Relaxed structures: Ti2TaNbNi2Al10

In Ti2TaNbNi2Al10, every Al atom was replaced by Si, Ga or Ge. Each began in the structure of Ti2TaNbNi2Al10, and the atoms and the lattice relaxed within its symmetry.

Ti2TaNbNi2Al10 (I4/mmm), spin-polarized, relaxed in PBEsol:
{"group": "I4/mmm", "cell": {"a": 5.347, "c": 16.795}, "sites": [["Al", "4c", 0, 0.5, 0], ["Al", "16m", 0.2497, 0.2497, 0.3692], ["Nb", "2a", 0, 0, 0], ["Ni", "4e", 0, 0, 0.2489], ["Ta", "2b", 0, 0, 0.5], ["Ti", "4d", 0, 0.5, 0.25]]}

Ti2TaNbNi2Ga10 (I4/mmm), held on the lattice of Ti2TaNbNi2Al10, relaxed in PBEsol:
{"group": "I4/mmm", "cell": {"a": 5.348, "c": 16.795}, "sites": [["Ga", "4c", 0, 0.5, 0], ["Ga", "16m", 0.2402, 0.2402, 0.3685], ["Nb", "2a", 0, 0, 0], ["Ni", "4e", 0, 0, 0.2128], ["Ta", "2b", 0, 0, 0.5], ["Ti", "4d", 0, 0.5, 0.25]]}
